Relaxed structures from a DFT study of P on S's site in HfS2 (P-3m1)

They can include metastable forms and reference structures, such as a clean host or a free molecule. Learned potentials proposed many of the starting structures, and made any amorphous part.

A periodic cell (Hf36PS71, charge +2, atomic moments summing to 0.5 μB), relaxed in r2SCAN+rVV10:
108
Lattice="10.8913 -6.2881 -5.8801 0 12.5762 -5.8801 10.8913 6.2881 5.8801" pbc="T T T"
Hf 10.957 6.144 -11.557
P 11.525 8.026 -9.634
S 12.428 7.505 -7.749
S 10.89 4.157 -7.38
S 14.561 4.17 -7.377
S 16.382 7.324 -7.375
S 9.003 7.361 -7.376
S 10.839 10.542 -7.376
S 14.556 10.509 -7.38
S 9.1 0.999 -7.277
S 12.718 0.993 -7.286
S 7.256 4.172 -7.326
S 5.434 7.329 -7.33
S 3.642 10.476 -7.3
S 7.26 10.488 -7.324
S 18.21 10.509 -7.286
S 10.957 -2.221 -7.071
Hf 10.796 6.271 -5.996
Hf 12.677 9.535 -5.995
Hf 9.087 3.127 -5.923
Hf 12.721 3.143 -5.939
Hf 14.704 6.19 -5.925
Hf 3.642 6.27 -5.876
Hf 7.234 6.281 -5.911
Hf 5.464 9.418 -5.883
Hf 9.06 9.447 -5.892
Hf 16.349 9.432 -5.937
Hf 3.701 12.542 -5.856
Hf 10.92 -0.005 -5.799
Hf 14.561 0.017 -5.813
Hf 7.237 0.069 -5.811
Hf 1.854 9.378 -5.846
Hf 19.975 9.4 -5.816
Hf 18.178 12.565 -5.8
Hf 12.871 -3.119 -5.677
S 12.714 5.341 -4.643
S 14.443 8.337 -4.643
S 10.948 8.357 -4.576
S 10.922 2.141 -4.452
S 14.544 2.148 -4.463
S 16.363 5.232 -4.486
S 9.096 5.255 -4.509
S 18.123 8.349 -4.464
S 7.284 8.37 -4.459
S 9.105 11.526 -4.459
S 12.71 11.515 -4.508
S 16.32 11.491 -4.451
S 9.062 -1.066 -4.398
S 7.288 2.125 -4.426
S 5.462 5.228 -4.442
S 3.677 8.345 -4.43
S 1.952 11.414 -4.357
S 5.503 11.501 -4.434
S 12.754 -0.988 -4.34
S 19.945 11.468 -4.341
S 7.304 10.462 -1.466
S 5.46 1.052 -1.419
S 9.082 1.071 -1.449
S 12.727 1.072 -1.445
S 16.4 1.062 -1.398
S 7.296 4.197 -1.43
S 10.919 4.202 -1.44
S 14.551 4.195 -1.418
S 18.115 4.22 -1.443
S 5.461 7.297 -1.439
S 9.102 7.325 -1.441
S 12.729 7.33 -1.432
S 16.356 7.32 -1.419
S 10.92 10.471 -1.439
S 14.534 10.46 -1.44
S 9.122 13.639 -1.44
S 12.725 13.6 -1.431
S 3.653 4.174 -1.334
S 10.925 16.769 -1.335
S 1.772 1.08 -1.209
S 20.114 1.065 -1.191
Hf 5.5 9.373 -0.063
Hf 7.346 12.568 -0.062
Hf 7.288 0.001 -0.003
Hf 10.89 0.037 -0.031
Hf 14.55 0.01 -0.043
Hf 5.518 3.147 0.037
Hf 9.103 3.155 0.005
Hf 12.699 3.158 -0.001
Hf 19.772 3.264 -0.045
Hf 7.31 6.278 0.014
Hf 10.915 6.294 0.007
Hf 14.522 6.295 0.028
Hf 9.111 9.418 -0.015
Hf 12.72 9.418 0.009
Hf 16.328 9.441 -0.001
Hf 10.93 12.549 0.015
Hf 16.271 3.139 0.068
S 10.915 2.099 1.44
S 7.276 8.396 1.426
S 10.907 8.382 1.446
S 9.079 11.517 1.427
S 3.803 2.045 1.524
S 7.324 2.086 1.45
S 14.515 2.069 1.455
S 18.168 2.127 1.481
S 9.106 5.245 1.452
S 12.716 5.238 1.453
S 16.334 5.248 1.47
S 5.501 5.251 1.464
S 14.536 8.386 1.455
S 12.724 11.51 1.452
S 10.915 14.631 1.462

A periodic cell (Hf18PS35, charge +1), relaxed in r2SCAN+rVV10:
54
Lattice="10.8913 0 0 5.4457 9.4321 0 0 0 11.7602" pbc="T T T"
Hf 5.506 3.132 0.041
Hf 12.855 3.487 0.036
Hf 7.308 6.228 0.013
Hf 16.148 9.108 0.067
Hf 3.619 0.017 0.23
P 11.247 1.889 1.067
S 7.384 2.095 1.375
S 9.126 5.128 1.373
S 5.447 5.246 1.424
S 3.713 2.2 1.495
S 12.695 5.389 1.5
S 7.22 8.25 1.485
S 14.385 8.336 1.498
S 10.889 8.391 1.486
S 1.816 1.047 4.434
S 5.447 1.053 4.438
S 9.083 1.052 4.427
S 3.632 4.193 4.443
S 7.259 4.192 4.442
S 10.892 4.184 4.43
S 5.447 7.335 4.443
S 9.072 7.334 4.441
S 12.709 7.336 4.44
Hf 0 0 5.873
Hf 3.635 0 5.871
Hf 7.262 0.001 5.87
Hf 1.817 3.142 5.874
Hf 5.445 3.144 5.876
Hf 9.073 3.144 5.875
Hf 3.632 6.288 5.875
Hf 7.26 6.288 5.878
Hf 10.891 6.287 5.87
S 3.625 2.092 7.317
S 7.261 2.091 7.308
S 10.892 2.095 7.313
S 5.444 5.239 7.312
S 9.08 5.241 7.307
S 12.706 5.239 7.303
S 7.262 8.391 7.315
S 10.894 8.383 7.304
S 14.52 8.385 7.304
S 9.041 0.924 10.273
S 3.729 4.21 10.277
S 7.286 4.176 10.261
S 10.971 4.298 10.274
S 5.459 7.239 10.269
S 12.698 7.335 10.303
S 5.314 1.036 10.37
S 9.034 7.462 10.371
S 1.466 1.253 10.853
Hf 9.116 3.105 11.561
Hf 7.201 0.015 11.688
Hf 3.636 6.284 11.726
Hf 10.836 6.34 11.705

A periodic cell (Hf18PS35, charge +1), relaxed in r2SCAN+rVV10:
54
Lattice="10.8913 0 0 5.4457 9.4321 0 0 0 11.7602" pbc="T T T"
Hf 3.642 0.011 0
Hf 7.25 0.013 0.017
Hf 1.87 3.183 0.034
Hf 5.451 3.162 0.02
Hf 9.031 3.189 0.046
Hf 7.263 6.311 0.015
Hf 10.891 6.322 0.02
Hf 14.522 6.309 0.012
Hf 5.453 9.401 0.034
S 5.446 5.266 1.446
S 3.649 2.102 1.456
S 7.23 2.109 1.459
P 10.889 2.117 1.483
S 9.072 5.298 1.459
S 12.712 5.285 1.453
S 7.286 8.398 1.459
S 10.895 8.411 1.454
S 14.509 8.393 1.454
S 1.79 1.081 4.397
S 5.446 1.077 4.401
S 9.1 1.079 4.394
S 3.63 4.212 4.43
S 7.259 4.211 4.424
S 10.892 4.187 4.398
S 9.067 7.347 4.404
S 12.72 7.346 4.404
S 5.446 7.35 4.429
Hf 3.634 0.015 5.824
Hf 7.255 0.017 5.821
Hf 10.89 6.308 5.823
Hf 10.891 0.013 5.865
Hf 5.445 3.167 5.854
Hf 9.066 3.164 5.861
Hf 12.709 3.163 5.867
Hf 7.261 6.305 5.855
Hf 14.527 6.306 5.86
S 3.626 2.098 7.279
S 7.265 2.099 7.28
S 10.887 2.114 7.295
S 5.446 5.256 7.303
S 9.093 5.263 7.282
S 12.69 5.264 7.284
S 7.271 8.414 7.279
S 10.892 8.406 7.254
S 14.51 8.417 7.28
S 5.454 1.072 10.328
S 3.641 4.223 10.331
S 7.257 4.225 10.338
S 5.453 7.347 10.333
S 9.081 7.355 10.323
S 12.707 7.364 10.329
S 1.801 1.08 10.372
S 9.113 1.095 10.386
S 10.887 4.18 10.389

A periodic cell (Hf18PS35, charge +1), relaxed in r2SCAN+rVV10:
54
Lattice="10.8913 0 0 5.4457 9.4321 0 0 0 11.7602" pbc="T T T"
Hf 3.521 0.019 0.018
Hf 7.315 6.34 0.043
Hf 7.266 0.042 0.054
Hf 9.277 3.166 0.14
Hf 10.923 6.383 0.062
S 12.743 5.224 1.283
S 5.45 5.201 1.411
S 7.189 8.352 1.432
S 14.575 8.401 1.387
P 11.309 2.002 1.452
S 7.31 2.169 1.461
S 9.145 5.289 1.489
S 10.848 8.481 1.462
S 2.564 2.048 1.581
S 7.26 4.165 4.444
S 12.705 7.313 4.447
S 1.803 1.002 4.527
S 5.432 1.023 4.458
S 9.081 1.017 4.463
S 3.618 4.161 4.452
S 10.9 4.165 4.46
S 5.438 7.322 4.457
S 9.077 7.323 4.461
Hf 1.813 3.119 5.913
Hf 5.445 3.125 5.884
Hf 9.072 3.122 5.883
Hf 3.63 6.261 5.878
Hf 7.257 6.263 5.874
Hf 10.893 6.267 5.887
Hf 5.429 9.397 5.933
Hf 9.078 9.402 5.927
Hf 12.701 9.409 5.889
S 3.643 2.08 7.335
S 7.255 2.072 7.325
S 10.874 2.08 7.339
S 5.446 5.216 7.315
S 9.07 5.221 7.315
S 12.708 5.224 7.331
S 7.258 8.334 7.338
S 14.5 8.347 7.339
S 10.9 8.356 7.341
S 1.864 0.994 10.15
S 3.797 4.212 10.247
S 10.765 4.321 10.242
S 7.459 4.2 10.33
S 5.511 7.265 10.264
S 12.707 7.426 10.331
S 9.079 1.125 10.371
S 9.065 7.394 10.36
S 5.376 1.124 10.46
Hf 12.695 3.261 11.296
Hf 5.718 3.29 11.632
Hf 5.443 9.381 11.574
Hf 14.534 6.324 11.724

A periodic cell (Hf36PS71, charge +3), relaxed in r2SCAN+rVV10:
108
Lattice="10.8913 -6.2881 -5.8801 0 12.5762 -5.8801 10.8913 6.2881 5.8801" pbc="T T T"
P 9.822 7.473 -9.625
S 9.253 7.412 -7.529
S 7.245 4.182 -7.362
S 5.409 7.359 -7.372
S 7.247 10.532 -7.354
S 10.904 10.533 -7.363
S 12.666 1.026 -7.261
S 10.892 4.203 -7.323
S 14.517 4.218 -7.308
S 12.723 7.367 -7.334
S 16.356 7.379 -7.294
S 3.593 10.522 -7.29
S 14.507 10.516 -7.322
S 9.064 1.009 -7.248
S 18.195 10.539 -7.249
S 10.797 -2.228 -7.029
Hf 7.151 6.238 -5.955
Hf 9.076 3.154 -5.89
Hf 12.696 3.15 -5.899
Hf 16.34 3.19 -5.877
Hf 10.989 6.271 -5.856
Hf 14.537 6.33 -5.903
Hf 5.457 9.453 -5.927
Hf 12.704 9.466 -5.892
Hf 16.3 9.489 -5.869
Hf 9.097 9.575 -5.92
Hf 0.07 12.449 -5.865
Hf 10.858 -0.009 -5.776
Hf 7.198 0.062 -5.79
Hf 14.549 0.106 -5.824
Hf 18.113 6.297 -5.809
Hf 1.85 9.41 -5.817
Hf 3.651 12.591 -5.814
Hf 8.828 -3.115 -5.655
S 9.051 5.335 -4.556
S 7.33 8.359 -4.594
S 5.45 5.277 -4.494
S 10.845 8.403 -4.513
S 9.062 11.565 -4.477
S 12.652 11.56 -4.463
S 16.271 11.588 -4.467
S 12.744 -1.061 -4.414
S 10.872 2.14 -4.423
S 7.233 2.166 -4.433
S 14.507 2.154 -4.421
S 12.726 5.261 -4.446
S 16.311 5.277 -4.413
S 3.666 8.388 -4.449
S 14.504 8.424 -4.447
S 18.148 8.453 -4.408
S 1.832 11.515 -4.384
S 5.465 11.529 -4.442
S 9.016 -1.024 -4.316
S 19.825 11.873 -4.28
S 9.039 1.107 -1.454
S 12.657 1.104 -1.473
S 16.222 1.127 -1.499
S 3.692 4.272 -1.481
S 10.823 4.259 -1.456
S 14.417 4.276 -1.47
S 14.485 10.502 -1.455
S 5.396 1.1 -1.412
S 7.221 4.245 -1.422
S 16.328 7.336 -1.423
S 5.431 7.379 -1.424
S 9.039 7.399 -1.423
S 12.659 7.392 -1.444
S 7.256 10.546 -1.41
S 10.855 10.546 -1.408
S 9.07 13.651 -1.401
S 12.662 13.661 -1.414
S 10.857 16.778 -1.372
S 1.741 1.104 -1.296
S 18.128 4.208 -1.339
S 20.01 1.137 -1.228
Hf 17.963 0.103 -0.105
Hf 2.035 3.307 -0.101
Hf 7.234 0.052 -0.04
Hf 10.87 0.074 -0.045
Hf 14.426 0.05 -0.005
Hf 9.071 3.201 -0.006
Hf 12.644 3.208 -0.023
Hf 16.195 3.23 -0.029
Hf 7.252 6.344 0.027
Hf 10.847 6.344 0.001
Hf 14.447 6.338 0.011
Hf 16.296 9.43 -0.047
Hf 9.06 9.47 0.035
Hf 12.674 9.456 -0.002
Hf 14.482 12.595 -0.048
Hf 9.055 15.604 0.003
Hf 5.516 3.185 0.064
Hf 10.894 12.568 0.085
S 10.843 2.131 1.424
S 14.405 2.14 1.418
S 9.052 5.283 1.449
S 12.65 5.288 1.438
S 14.498 8.443 1.435
S 7.256 2.112 1.459
S 17.811 2.103 1.469
S 3.594 2.162 1.454
S 5.445 5.283 1.468
S 16.244 5.285 1.454
S 7.238 8.433 1.464
S 10.872 8.424 1.456
S 9.057 11.561 1.491
S 12.724 11.559 1.46
S 10.862 14.714 1.482

A periodic cell (Hf36PS71, charge +2, atomic moments summing to 0.5 μB), relaxed in r2SCAN+rVV10:
108
Lattice="10.8913 -6.2881 -5.8801 0 12.5762 -5.8801 10.8913 6.2881 5.8801" pbc="T T T"
S 10.893 10.151 -7.761
S 9.055 7.267 -7.381
S 12.73 7.268 -7.381
S 7.224 10.508 -7.385
S 14.562 10.509 -7.386
S 9.072 1.073 -7.302
S 12.714 1.072 -7.302
S 7.243 4.198 -7.331
S 10.893 4.199 -7.329
S 14.542 4.198 -7.331
S 5.419 7.352 -7.329
S 16.366 7.353 -7.331
S 3.594 10.539 -7.285
S 18.193 10.54 -7.284
S 10.893 -2.139 -7.095
Hf 9.008 9.367 -6.006
Hf 12.778 9.368 -6.006
Hf 10.893 0.089 -5.858
Hf 5.431 3.174 -5.877
Hf 9.068 3.18 -5.884
Hf 12.717 3.179 -5.885
Hf 16.356 3.175 -5.877
Hf 7.237 6.282 -5.913
Hf 10.893 6.277 -5.897
Hf 14.549 6.282 -5.913
Hf 5.429 9.461 -5.927
Hf 16.357 9.462 -5.929
Hf 7.227 0.071 -5.85
Hf 14.558 0.073 -5.848
Hf 1.86 9.389 -5.818
Hf 19.927 9.39 -5.817
Hf 3.637 12.615 -5.809
Hf 18.149 12.617 -5.809
Hf 8.977 -3.006 -5.687
Hf 12.809 -3.008 -5.688
S 10.894 8.461 -4.585
S 9.165 11.492 -4.648
S 12.623 11.492 -4.646
S 9.072 5.281 -4.46
S 12.715 5.281 -4.46
S 7.278 8.409 -4.515
S 14.508 8.409 -4.515
S 5.494 11.542 -4.458
S 16.293 11.543 -4.457
S 9.039 -0.866 -4.365
S 12.746 -0.867 -4.366
S 7.245 2.165 -4.432
S 10.892 2.169 -4.435
S 14.541 2.165 -4.432
S 5.438 5.272 -4.443
S 16.348 5.272 -4.443
S 3.663 8.404 -4.429
S 18.123 8.405 -4.43
S 1.789 11.537 -4.407
S 19.995 11.538 -4.407
P 10.893 -3.454 -3.767
S 9.077 1.107 -1.496
S 12.712 1.108 -1.496
S 10.893 4.248 -1.464
S 5.403 1.095 -1.411
S 16.383 1.097 -1.412
S 7.236 4.237 -1.444
S 14.55 4.238 -1.442
S 5.467 7.376 -1.432
S 9.079 7.378 -1.438
S 12.709 7.38 -1.438
S 16.318 7.376 -1.432
S 7.281 10.512 -1.441
S 10.893 10.517 -1.434
S 14.506 10.511 -1.441
S 9.092 13.659 -1.42
S 12.696 13.658 -1.421
S 10.894 16.734 -1.449
S 3.624 4.232 -1.342
S 18.161 4.233 -1.342
S 1.735 1.175 -1.203
S 20.05 1.177 -1.202
Hf 7.266 0.022 -0.062
Hf 14.523 0.022 -0.06
Hf 9.045 3.235 -0.062
Hf 12.741 3.235 -0.061
Hf 10.893 18.647 -0.052
Hf 10.895 0.226 -0.037
Hf 7.273 6.347 0.014
Hf 10.895 6.336 -0.014
Hf 14.513 6.347 0.015
Hf 9.091 9.465 0.007
Hf 12.696 9.466 0.008
Hf 7.266 12.577 -0.004
Hf 10.895 12.585 0.027
Hf 14.519 12.575 -0.003
Hf 5.479 3.181 0.059
Hf 16.308 3.18 0.059
S 7.313 2.098 1.413
S 10.893 2.139 1.399
S 14.473 2.099 1.414
S 9.092 5.26 1.427
S 12.696 5.26 1.428
S 7.278 8.42 1.45
S 10.893 8.409 1.445
S 3.704 2.117 1.53
S 18.081 2.117 1.532
S 5.478 5.292 1.46
S 16.307 5.291 1.46
S 14.508 8.42 1.45
S 9.076 11.552 1.453
S 12.71 11.552 1.455
S 10.893 14.68 1.464

A periodic cell (Hf18PS35, charge +3), relaxed in HSE06:
54
Lattice="10.8913 0 0 5.4457 9.4321 0 0 0 11.7602" pbc="T T T"
Hf 10.85 6.183 0.05
Hf 5.438 3.051 0.082
Hf 3.626 6.169 0.056
Hf 7.241 6.236 0.14
Hf 9.022 9.33 0.055
Hf 16.192 9.203 0.248
S 12.655 5.033 1.443
S 10.868 8.278 1.431
S 3.608 2.038 1.463
S 5.421 5.101 1.509
S 9.049 5.153 1.502
S 14.279 8.09 1.499
S 7.412 1.741 1.569
S 7.228 8.311 1.572
P 9.509 1.614 2.099
S 9.27 1.321 4.197
S 1.907 1.204 4.38
S 5.519 1.188 4.383
S 3.712 4.316 4.436
S 7.339 4.32 4.421
S 10.986 4.314 4.414
S 5.525 7.454 4.402
S 9.149 7.456 4.398
S 12.785 7.456 4.391
Hf 0.182 0.093 5.836
Hf 3.7 0.137 5.793
Hf 7.215 0.065 5.834
Hf 7.33 6.412 5.819
Hf 10.975 6.403 5.801
Hf 1.91 3.281 5.886
Hf 5.524 3.276 5.869
Hf 9.167 3.386 5.902
Hf 3.71 6.419 5.856
S 7.399 2.173 7.209
S 10.935 2.187 7.241
S 14.6 8.607 7.175
S 3.716 2.196 7.287
S 5.525 5.373 7.292
S 9.164 5.415 7.297
S 12.777 5.38 7.286
S 7.356 8.52 7.271
S 10.966 8.516 7.267
S 3.729 4.053 10.286
S 12.674 7.108 10.289
S 5.415 0.978 10.382
S 10.867 4.02 10.403
S 7.195 4.123 10.389
S 9.011 7.252 10.388
S 9.129 0.97 10.504
S 5.401 7.268 10.453
S 1.601 0.942 10.578
Hf 1.995 3.145 11.643
Hf 12.638 9.182 11.611
Hf 8.99 3.196 11.726

A periodic cell (Hf18PS35, charge +2, net moment 1 μB), relaxed in HSE06:
54
Lattice="10.8913 0 0 5.4457 9.4321 0 0 0 11.7602" pbc="T T T"
Hf 11.048 6.234 0.038
Hf 12.87 9.368 0.02
Hf 5.569 3.089 0.085
Hf 3.774 6.244 0.097
Hf 7.403 6.266 0.069
Hf 2.064 3.136 0.171
Hf 5.609 9.264 0.155
S 9.224 5.143 1.447
S 3.874 1.982 1.527
S 7.466 2.052 1.456
S 5.603 5.187 1.491
S 12.852 5.24 1.529
S 7.512 8.263 1.516
S 11.057 8.328 1.453
S 14.627 8.323 1.528
P 11.582 1.699 2.076
S 1.432 1.256 4.026
S 5.28 1.114 4.394
S 8.867 1.148 4.368
S 3.495 4.247 4.386
S 7.098 4.248 4.428
S 10.683 4.271 4.376
S 5.294 7.368 4.378
S 8.926 7.39 4.395
S 12.553 7.391 4.396
Hf 10.648 0.032 5.766
Hf 7.126 0.063 5.795
Hf 12.527 3.285 5.788
Hf 7.101 6.344 5.845
Hf 10.737 6.317 5.798
Hf 14.371 6.337 5.801
Hf 5.284 3.205 5.859
Hf 8.894 3.213 5.882
Hf 9.067 9.405 5.852
S 7.088 8.548 7.146
S 3.384 2.111 7.165
S 10.784 2.119 7.188
S 12.541 5.296 7.247
S 14.368 8.456 7.237
S 7.094 2.133 7.281
S 5.278 5.309 7.279
S 8.926 5.317 7.281
S 10.745 8.437 7.277
S 7.351 4.159 10.291
S 9.231 7.26 10.349
S 5.615 1.01 10.359
S 3.779 4.126 10.426
S 5.606 7.277 10.408
S 12.877 7.264 10.363
S 1.891 1.042 10.524
S 9.348 1.009 10.49
S 11.093 4.024 10.505
Hf 9.032 3.205 11.669
Hf 9.264 9.354 11.75

A periodic cell (Hf18PS35, charge +1), relaxed in HSE06:
54
Lattice="10.8913 0 0 5.4457 9.4321 0 0 0 11.7602" pbc="T T T"
Hf 3.811 6.21 0.037
Hf 9.267 9.339 0.006
Hf 2.044 3.058 0.137
Hf 5.609 3.06 0.069
Hf 7.441 6.214 0.062
Hf 11.074 6.2 0.062
Hf 5.659 9.305 0.119
Hf 12.891 9.344 0.05
Hf 9.198 3.092 0.292
S 3.859 1.966 1.506
S 5.614 5.165 1.477
S 12.9 5.196 1.493
S 7.498 8.279 1.505
S 11.069 8.305 1.467
S 14.672 8.272 1.486
S 7.372 1.968 1.553
S 9.251 5.241 1.559
P 11.263 1.879 1.858
S 1.218 1.392 3.832
S 3.506 4.274 4.345
S 5.286 7.368 4.337
S 5.252 1.117 4.41
S 8.79 1.195 4.358
S 7.083 4.272 4.424
S 10.614 4.338 4.366
S 8.924 7.432 4.421
S 12.532 7.415 4.404
Hf 10.656 0.086 5.636
Hf 12.49 3.279 5.656
Hf 7.131 0.079 5.817
Hf 5.26 3.222 5.844
Hf 10.736 6.324 5.827
Hf 7.083 6.372 5.833
Hf 14.362 6.355 5.783
Hf 8.865 3.24 5.895
Hf 9.097 9.406 5.913
S 10.788 2.134 7.13
S 3.333 2.153 7.119
S 7.041 8.592 7.099
S 12.543 5.272 7.204
S 14.398 8.489 7.189
S 7.068 2.165 7.291
S 5.26 5.331 7.265
S 8.896 5.344 7.293
S 10.756 8.446 7.329
S 1.965 0.984 10.421
S 5.644 0.973 10.365
S 3.814 4.083 10.396
S 9.262 7.227 10.362
S 5.65 7.254 10.39
S 12.875 7.255 10.361
S 9.338 1.054 10.544
S 11.04 3.992 10.55
S 7.523 4.059 10.481

A periodic cell (Hf18PS35, charge -1), relaxed in HSE06:
54
Lattice="10.8913 0 0 5.4457 9.4321 0 0 0 11.7602" pbc="T T T"
Hf 3.631 0.009 0.01
Hf 7.277 0.008 0.011
Hf 10.903 6.279 0.008
Hf 10.896 0.066 0.071
Hf 9.14 3.113 0.075
Hf 12.648 3.113 0.076
S 3.669 2.098 1.432
S 7.237 2.097 1.433
S 5.451 5.242 1.399
S 9.074 5.274 1.432
S 12.728 5.272 1.433
S 7.29 8.362 1.432
S 10.901 8.385 1.436
S 14.512 8.36 1.434
P 10.901 2.096 1.543
S 1.804 1.047 4.444
S 5.441 1.049 4.442
S 9.071 1.042 4.441
S 3.623 4.19 4.444
S 7.256 4.189 4.444
S 10.883 4.187 4.447
S 5.433 7.334 4.444
S 9.066 7.329 4.446
S 12.705 7.332 4.444
Hf 5.438 3.144 5.873
Hf 9.068 3.135 5.877
Hf 12.7 3.14 5.875
Hf 7.247 6.284 5.874
Hf 10.89 6.285 5.874
Hf 14.517 6.282 5.882
Hf 9.072 9.428 5.869
Hf 12.703 9.429 5.869
Hf 16.327 9.429 5.876
S 3.626 2.091 7.302
S 7.249 2.089 7.304
S 10.887 2.092 7.309
S 5.436 5.235 7.311
S 9.068 5.236 7.3
S 12.7 5.237 7.309
S 7.256 8.382 7.302
S 10.886 8.383 7.302
S 14.512 8.379 7.306
S 1.835 1.044 10.341
S 5.456 1.033 10.316
S 9.071 1.044 10.34
S 3.623 4.186 10.325
S 7.292 4.181 10.326
S 10.898 4.208 10.336
S 9.099 7.346 10.318
S 5.453 7.365 10.324
S 12.701 7.35 10.314
Hf 5.451 3.149 11.715
Hf 3.64 6.29 11.713
Hf 7.265 6.288 11.708

A periodic cell (Hf18PS35, net moment 1 μB), relaxed in HSE06:
54
Lattice="10.8913 0 0 5.4457 9.4321 0 0 0 11.7602" pbc="T T T"
Hf 7.265 -0.001 0.02
Hf 5.452 3.146 0.002
Hf 9.063 3.163 0.029
Hf 3.635 6.29 -0.001
Hf 7.268 6.291 0.003
Hf 10.899 6.284 0.003
Hf 5.457 9.409 0.026
S 3.641 2.096 1.432
S 7.246 2.098 1.443
S 5.45 5.242 1.433
S 12.717 5.246 1.434
S 9.083 5.267 1.447
S 7.288 8.377 1.445
S 10.896 8.386 1.434
S 14.519 8.369 1.443
P 10.897 2.099 1.483
S 9.08 1.05 4.432
S 1.802 1.052 4.429
S 5.441 1.051 4.437
S 3.626 4.187 4.445
S 7.256 4.187 4.446
S 10.888 4.176 4.43
S 5.44 7.333 4.447
S 9.067 7.332 4.439
S 12.708 7.331 4.439
Hf 3.625 -0.001 5.864
Hf 1.811 3.139 5.879
Hf 5.44 3.142 5.876
Hf 9.072 3.14 5.878
Hf 3.627 6.281 5.877
Hf 7.256 6.283 5.876
Hf 10.887 6.282 5.861
Hf 12.701 9.431 5.864
Hf 16.333 9.43 5.877
S 3.623 2.088 7.306
S 7.258 2.089 7.305
S 10.887 2.093 7.311
S 5.442 5.235 7.313
S 9.078 5.237 7.304
S 12.695 5.236 7.305
S 7.26 8.385 7.303
S 10.885 8.38 7.292
S 14.514 8.385 7.303
S 5.46 1.046 10.331
S 1.807 1.052 10.343
S 3.645 4.201 10.32
S 7.266 4.202 10.337
S 10.891 4.178 10.347
S 5.457 7.334 10.336
S 9.089 7.34 10.328
S 12.711 7.347 10.331
S 9.111 1.069 10.372
Hf 3.632 0.004 11.757
Hf 1.844 3.157 11.759

A periodic cell (Hf18PS35, charge +1, net moment 2 μB), relaxed in HSE06:
54
Lattice="10.8913 0 0 5.4457 9.4321 0 0 0 11.7602" pbc="T T T"
Hf 7.276 6.293 0.04
Hf 10.895 6.302 0.007
Hf 9.086 9.422 0.006
Hf 5.46 3.134 0.08
Hf 14.524 6.298 0.062
S 12.697 5.213 1.446
S 9.089 5.25 1.446
S 7.281 8.377 1.448
S 10.906 8.391 1.442
P 10.824 2.014 1.543
S 3.588 2.097 1.453
S 7.308 2.091 1.457
S 5.454 5.243 1.476
S 14.535 8.4 1.451
S 1.797 1.058 4.42
S 5.438 1.057 4.422
S 9.09 1.059 4.415
S 3.623 4.192 4.441
S 7.256 4.193 4.44
S 10.887 4.181 4.422
S 5.441 7.337 4.44
S 9.064 7.334 4.424
S 12.708 7.332 4.422
Hf 7.252 -0.001 5.847
Hf 3.626 -0.001 5.853
Hf 5.44 3.146 5.873
Hf 9.071 3.148 5.879
Hf 12.701 3.146 5.881
Hf 7.255 6.289 5.873
Hf 10.885 6.29 5.851
Hf 14.517 6.289 5.873
Hf 16.335 9.431 5.878
S 3.622 2.086 7.305
S 7.26 2.086 7.301
S 10.885 2.096 7.314
S 5.439 5.24 7.315
S 9.08 5.245 7.305
S 12.691 5.245 7.306
S 7.262 8.391 7.305
S 10.887 8.388 7.286
S 14.509 8.395 7.3
S 1.8 1.061 10.345
S 3.667 4.197 10.331
S 7.217 4.205 10.333
S 10.897 4.178 10.335
S 5.447 7.266 10.323
S 9.081 7.337 10.328
S 12.731 7.332 10.341
S 5.456 1.073 10.352
S 9.125 1.072 10.361
Hf 1.892 3.197 11.692
Hf 9.023 3.211 11.715
Hf 5.47 9.335 11.711
Hf 12.71 9.427 11.755

A periodic cell (Hf18PS35, charge +3), relaxed in DD-RSH-CAM:
54
Lattice="10.8913 0 0 5.4457 9.4321 0 0 0 11.7602" pbc="T T T"
Hf 5.438 3.053 0.083
Hf 3.626 6.17 0.057
Hf 7.241 6.233 0.143
Hf 10.853 6.184 0.05
Hf 9.022 9.33 0.054
Hf 16.196 9.201 0.248
S 12.654 5.031 1.448
S 10.869 8.28 1.434
S 3.605 2.039 1.466
S 5.419 5.101 1.515
S 9.052 5.151 1.505
S 14.277 8.092 1.503
S 7.41 1.74 1.573
S 7.231 8.31 1.577
P 9.504 1.61 2.103
S 9.268 1.32 4.199
S 1.906 1.206 4.377
S 5.52 1.19 4.38
S 3.712 4.316 4.433
S 7.34 4.319 4.419
S 10.986 4.312 4.411
S 5.524 7.453 4.398
S 9.149 7.456 4.394
S 12.786 7.455 4.387
Hf 0.182 0.093 5.836
Hf 3.7 0.138 5.791
Hf 7.215 0.065 5.834
Hf 7.33 6.412 5.819
Hf 10.975 6.403 5.799
Hf 1.911 3.283 5.887
Hf 5.523 3.277 5.869
Hf 9.167 3.386 5.905
Hf 3.71 6.418 5.856
S 7.398 2.173 7.213
S 10.935 2.187 7.246
S 14.6 8.607 7.178
S 3.716 2.195 7.292
S 5.526 5.374 7.297
S 9.165 5.417 7.301
S 12.776 5.382 7.29
S 7.358 8.52 7.273
S 10.966 8.515 7.269
S 3.731 4.054 10.282
S 12.675 7.107 10.284
S 5.415 0.98 10.378
S 10.866 4.022 10.396
S 7.193 4.125 10.384
S 9.01 7.249 10.386
S 9.133 0.969 10.5
S 5.402 7.266 10.451
S 1.6 0.941 10.572
Hf 1.995 3.147 11.639
Hf 12.639 9.183 11.607
Hf 8.988 3.196 11.721
